Crystal record: ScNiAs (F-43m)

This crystal was built from ScNiSb (F-43m) by replacing Sb by As.

How was it computed?
Structure relaxed by r2SCAN in the program VASP. Also run on that structure: G0W0@PBE (ABINIT). Relaxed separately: PBEsol (VASP) and the machine-learned potential MACE-MPA-0.

Computing times, on virtual CPUs of a shared Intel Xeon server
Method | k-points | One run
r2SCAN (VASP) | 9×9×9 | not given
r2SCAN (GPAW) | 9×9×9 | 71 s on 2 CPUs
PBEsol (VASP) | 9×9×9 | not given
mBJ (VASP) | 9×9×9 | not given
HSE06 (VASP) | 5×5×5 | not given
G0W0@PBE (ABINIT) | 4×4×4 | not given
MACE-MPA-0 | n/a | under 1 s on 1 CPU
One run is the wall time to compute the 3-atom cell from scratch, at fixed geometry with those k-points, plus any analysis of its bands, orbitals and charges, which differs between methods.

The G0W0@PBE gap is rough, as its k-mesh is coarse. The properties listed below are for a state with no moment on Ni.

Where are the atoms?
The crystal is cubic (F-43m). Its primitive cell in extended XYZ format, in Å:
3
Lattice="0 2.8996 2.8996 2.8996 0 2.8996 2.8996 2.8996 0" pbc="T T T"
Sc 2.9 2.9 2.9
Ni 1.45 1.45 1.45
As 0 0 0

What does the calculation predict?
Property | Method and value
Band gap (eV) | r2SCAN gives 0.56, G0W0@PBE gives 0.96, PBEsol gives 0.47
Formation energy (eV/atom) | r2SCAN gives −1.096, PBEsol gives −1.034, MACE-MPA-0 gives −0.977
Volume per atom (Å³) | r2SCAN gives 16.25, PBEsol gives 15.93, MACE-MPA-0 gives 16.43
Mean static permittivity | PBEsol gives 20.8
Bulk modulus (GPa) | PBEsol gives 129, MACE-MPA-0 gives 135
Harmonic-mean electron mass (m_e) | r2SCAN gives 1.006, PBEsol gives 1.014
Harmonic-mean hole mass (m_e) | r2SCAN gives 0.27, PBEsol gives 0.31
Mean electronic permittivity | PBEsol gives 17.42
Shear modulus (GPa) | PBEsol gives 74, MACE-MPA-0 gives 68
Debye temperature from elasticity (K) | PBEsol gives 456, MACE-MPA-0 gives 439

In r2SCAN the gap is indirect; the valence edge is mainly Sc d; the conduction edge is mainly Ni d and Sc d.

What is known of its stability?
At 0 K, r2SCAN finds no imaginary vibration at the zone centre.